Relaxed structures: FeWO4

Films of FeWO4 with (001) faces were cut to different thicknesses. Each has the bulk's composition, and bare surfaces. The in-plane lattice was held at the bulk's, and all atoms relaxed.

FeWO4 (P2/c), spin-polarized, relaxed in r2SCAN:
{"group": "P2/c", "cell": {"a": 4.705, "b": 5.655, "c": 4.973, "beta": 90.03}, "sites": [["Fe", "2e", 0, 0.1669, 0.25], ["O", "4g", 0.2422, 0.1236, 0.605], ["O", "4g", 0.2846, 0.3891, 0.0675], ["W", "2f", 0.5, 0.3208, 0.75]]}

FeWO4 (P2/c), spin-polarized, relaxed in PBEsol:
{"group": "P2/c", "cell": {"a": 4.644, "b": 5.653, "c": 4.916, "beta": 90.52}, "sites": [["Fe", "2e", 0, 0.1525, 0.25], ["O", "4g", 0.2414, 0.1258, 0.9014], ["O", "4g", 0.2787, 0.388, 0.4256], ["W", "2f", 0.5, 0.3262, 0.75]]}

The (001) surface of FeWO4 (P2/c), 4.9 Å film, spin-polarized, relaxed in r2SCAN:
12
Lattice="4.7028 0 0 0 5.6574 0 0 0 17.1862" pbc="T T F"
O 3.27 2.81 6.447
O 3.271 0.028 6.474
Fe 4.232 1.426 7.431
W 2.735 4.24 7.351
O 0.975 4.248 7.642
O 1.298 1.43 8.149
O 3.36 4.228 9.037
O 3.682 1.409 9.544
W 1.922 1.417 9.835
Fe 0.425 4.231 9.756
O 1.387 2.847 10.74
O 1.386 5.63 10.712

The (001) surface of FeWO4 (P2/c), 4.9 Å film, spin-polarized, relaxed in PBEsol:
12
Lattice="4.644 0 0 0 5.6523 0 0 0 17.1862" pbc="T T F"
O 3.286 2.801 6.446
O 3.287 0.028 6.455
W 2.776 4.238 7.368
Fe 4.024 1.418 7.54
O 0.999 4.241 7.653
O 1.182 1.417 8.128
O 3.417 4.236 9.058
O 3.6 1.412 9.533
Fe 0.575 4.234 9.647
W 1.823 1.414 9.819
O 1.313 2.851 10.74
O 1.312 5.624 10.731

The (001) surface of FeWO4 (P2/c), 7.4 Å film, spin-polarized, relaxed in r2SCAN:
18
Lattice="4.7028 0 0 0 5.6574 0 0 0 19.6451" pbc="T T F"
O 2.273 2.85 6.027
O 3.418 5.302 6.588
W 2.481 3.962 7.316
Fe 4.701 0.818 7.47
O 0.963 4.743 7.917
O 1.243 2.018 8.333
O 3.38 3.27 8.825
O 3.478 0.441 9.124
W 2.317 1.622 9.823
Fe 4.669 4.471 9.823
O 1.156 0.441 10.521
O 1.254 3.27 10.82
O 3.391 2.018 11.313
O 3.671 4.743 11.728
Fe 4.636 0.818 12.175
W 2.153 3.962 12.329
O 1.216 5.302 13.057
O 2.361 2.85 13.618

The (001) surface of FeWO4 (P2/c), 7.4 Å film, spin-polarized, relaxed in PBEsol:
18
Lattice="4.644 0 0 0 5.6523 0 0 0 19.6451" pbc="T T F"
O 2.381 2.824 6.021
O 3.432 5.307 6.591
W 2.533 3.936 7.318
Fe 0.025 0.707 7.61
O 0.986 4.69 7.908
O 1.227 1.99 8.272
O 3.384 3.289 8.879
O 3.439 0.488 9.146
W 2.288 1.741 9.823
Fe 4.61 4.652 9.823
O 1.137 0.488 10.499
O 1.192 3.289 10.766
O 3.35 1.99 11.373
O 3.591 4.69 11.738
Fe 4.551 0.707 12.035
W 2.044 3.936 12.327
O 1.145 5.307 13.054
O 2.195 2.824 13.624

The (001) surface of FeWO4 (P2/c), 9.8 Å film, spin-polarized, relaxed in r2SCAN:
24
Lattice="4.7028 0 0 0 5.6574 0 0 0 22.104" pbc="T T F"
O 2.314 2.984 6.029
O 3.407 5.475 6.535
W 2.505 4.126 7.292
Fe 4.628 0.936 7.485
O 0.967 4.881 7.893
O 1.185 2.118 8.293
O 3.379 3.418 8.78
O 3.439 0.687 9.155
W 2.182 1.839 9.809
Fe 4.682 4.742 9.766
O 1.071 0.69 10.596
O 1.333 3.464 10.654
O 3.278 2.194 11.45
O 3.541 4.967 11.508
Fe 4.632 0.915 12.338
W 2.429 3.818 12.295
O 1.173 4.97 12.949
O 1.233 2.24 13.324
O 3.426 3.54 13.811
O 3.644 0.776 14.211
Fe 4.687 4.721 14.619
W 2.106 1.531 14.812
O 1.205 0.182 15.569
O 2.298 2.673 16.075

The (001) surface of FeWO4 (P2/c), 9.8 Å film, spin-polarized, relaxed in PBEsol:
24
Lattice="4.644 0 0 0 5.6523 0 0 0 22.104" pbc="T T F"
O 2.677 2.827 6.121
O 3.471 5.465 6.452
W 2.71 4.07 7.299
Fe 4.639 0.656 7.673
O 1.071 4.701 7.789
O 1.17 2.014 8.278
O 3.413 3.397 8.902
O 3.381 0.69 9.175
Fe 0.005 4.816 9.658
W 2.116 1.864 9.832
O 1.323 3.501 10.591
O 1.012 0.709 10.655
O 3.542 4.943 11.449
O 3.231 2.152 11.513
W 2.438 3.788 12.272
Fe 4.549 0.836 12.446
O 1.173 4.963 12.929
O 1.141 2.255 13.202
O 3.385 3.639 13.826
O 3.484 0.952 14.315
Fe 4.559 4.996 14.431
W 1.844 1.582 14.805
O 1.083 0.187 15.652
O 1.877 2.825 15.983
